Relaxed structures: Pb2AlNbO6

In Pb2AlNbO6, one Pb atom in 8 was replaced by Sn or Bi. All runs used one cell of 40 atoms, in which the atoms and the lattice relaxed.

Sn substituting for Pb in Pb2AlNbO6 (Fm-3m), 1 in 8, relaxed in PBEsol:
40
Lattice="-0.0034 7.8298 0.0049 -0.0034 0.0049 7.8298 7.8364 -0.0034 -0.0034" pbc="T T T"
O 5.882 0.049 0.045
Nb 0.019 3.863 0.028
O 3.931 5.834 0.036
O 3.812 1.99 0.064
O 5.83 3.888 0.06
Sn 2.349 1.928 1.923
Pb 5.927 1.907 1.902
O 3.799 3.884 1.931
Pb 2.013 5.809 1.945
Pb 5.98 5.833 1.898
O 7.811 7.81 1.919
O 3.812 0.069 1.986
O 7.825 3.963 1.991
Nb 0.019 0.032 3.859
O 5.83 0.064 3.883
O 3.799 1.936 3.879
Al 0.01 3.91 3.905
O 5.889 3.881 3.876
O 7.761 5.848 3.939
O 3.924 5.914 3.895
Al 3.926 7.826 3.906
O 7.825 1.995 3.958
O 1.911 3.991 3.987
Nb 3.944 3.96 3.956
O 1.968 7.787 3.981
O 3.931 0.04 5.83
Pb 2.013 1.95 5.805
Pb 5.98 1.902 5.829
O 7.761 3.943 5.843
Pb 1.891 5.83 5.826
O 3.924 3.899 5.91
Pb 6.039 5.869 5.865
O 7.751 7.826 5.905
O 7.811 1.924 7.805
Al 3.926 3.911 7.821
O 1.968 3.985 7.783
O 7.751 5.909 7.821
Al 0.012 7.83 7.826
O 1.914 7.796 7.792
Nb 3.898 7.779 7.774

Bi substituting for Pb in Pb2AlNbO6 (Fm-3m), 1 in 8, spin-polarized, relaxed in HSE06:
40
Lattice="-0.0353 7.8805 -0.0042 0.0041 -0.0041 7.8509 7.8805 -0.0353 0.0042" pbc="T T T"
O 5.94 0.02 0.037
O 3.864 5.861 0.033
Nb 4.007 7.757 0.033
O 5.79 3.921 0.096
O 7.844 5.975 0.096
O 1.95 0.059 0.171
O 0.12 1.885 0.19
O 3.861 1.97 0.171
O 2.035 3.8 0.19
Bi 1.982 1.937 1.466
Pb 5.877 2.071 1.831
Pb 1.813 5.923 1.826
Pb 6.018 5.747 1.87
O 3.955 3.931 2.004
O 7.809 3.955 2.025
O 3.916 7.849 2.015
O 7.833 7.81 2.004
Al 3.933 -0.014 3.892
Nb 7.842 0.046 3.912
Al 7.862 3.903 3.903
Nb 3.838 3.958 3.908
O 3.949 1.922 4.004
O 7.869 1.965 3.963
O 1.919 3.931 3.959
O 5.919 3.911 4.028
O 7.854 5.846 4.028
O 3.92 5.916 4.042
O 5.849 7.845 4.042
O 1.962 7.851 4
Pb 2.031 1.889 5.722
Pb 5.757 2.039 5.725
Pb 5.903 5.862 5.685
Pb 1.845 6.043 5.721
O 3.895 0.025 5.94
O 0.012 3.907 5.868
O 0.074 -0.002 5.95
O 3.922 3.845 5.95
Al 3.925 3.931 7.829
Nb 7.855 3.91 7.759
Al 7.834 7.84 7.829

Bi substituting for Pb in Pb2AlNbO6 (Fm-3m), 1 in 8, spin-polarized, relaxed in r2SCAN:
40
Lattice="-0.0366 7.8922 -0.0013 0.0013 -0.0013 7.857 7.8922 -0.0366 0.0013" pbc="T T T"
O 5.956 0.022 0.023
O 3.867 5.861 0.022
Nb 4.001 7.78 0.033
O 5.801 3.933 0.076
O 7.847 5.98 0.076
O 1.942 0.059 0.172
O 0.111 1.896 0.188
O 3.866 1.983 0.172
O 2.029 3.814 0.188
Bi 1.98 1.945 1.49
Pb 5.902 2.051 1.843
Pb 1.837 5.915 1.842
Pb 6.006 5.774 1.886
O 3.96 3.952 1.989
O 7.816 3.964 2.027
O 7.828 7.82 1.989
O 3.926 7.854 2.025
Al 3.94 -0.015 3.902
Nb 7.869 0.032 3.916
Nb 3.856 3.948 3.915
Al 7.872 3.908 3.904
O 3.952 1.922 3.99
O 7.872 1.976 3.954
O 1.912 3.945 3.953
O 5.929 3.92 4.029
O 3.918 5.935 4.05
O 7.86 5.851 4.029
O 1.967 7.865 3.988
O 5.845 7.863 4.05
Pb 2.021 1.904 5.746
Pb 5.799 2.007 5.735
Pb 5.903 5.877 5.709
Pb 1.881 6.018 5.734
O 3.891 0.033 5.927
O 0.018 3.907 5.866
O 0.066 0.02 5.961
O 3.905 3.859 5.961
Al 3.929 3.938 7.842
Nb 7.854 3.927 7.767
Al 7.842 7.851 7.842

Bi substituting for Pb in Pb2AlNbO6 (Fm-3m), 1 in 8, spin-polarized, relaxed in r2SCAN+rVV10:
40
Lattice="-0.0378 7.868 -0.0012 0.0012 -0.0012 7.8208 7.868 -0.0378 0.0012" pbc="T T T"
O 5.938 0.023 0.011
O 3.851 5.842 0.01
Nb 3.976 7.766 0.027
O 5.782 3.927 0.058
O 7.816 5.961 0.058
O 1.934 0.06 0.17
O 0.109 1.892 0.184
O 3.853 1.978 0.17
O 2.02 3.803 0.184
Bi 1.967 1.945 1.506
Pb 5.887 2.025 1.854
Pb 5.97 5.773 1.887
Pb 1.849 5.893 1.853
O 3.949 3.948 1.969
O 7.793 3.95 2.014
O 3.92 7.822 2.016
O 7.794 7.793 1.969
Al 3.93 -0.017 3.892
Nb 7.854 0.02 3.901
O 7.846 1.97 3.926
O 1.904 3.935 3.924
Nb 3.854 3.926 3.9
Al 7.848 3.894 3.888
O 5.863 -0.027 4.031
O 3.939 1.916 3.954
O 5.91 3.908 4.006
O 7.834 5.832 4.006
O 3.901 5.918 4.03
O 1.959 7.841 3.953
Pb 2.003 1.91 5.735
Pb 5.808 1.982 5.726
Pb 5.886 5.857 5.712
Pb 1.892 5.972 5.724
O 0.022 3.89 5.833
O 0.064 0.032 5.932
O 3.873 0.039 5.887
O 3.88 3.848 5.932
Nb 7.824 3.918 7.743
Al 3.917 3.925 7.811
Al 7.817 7.825 7.811
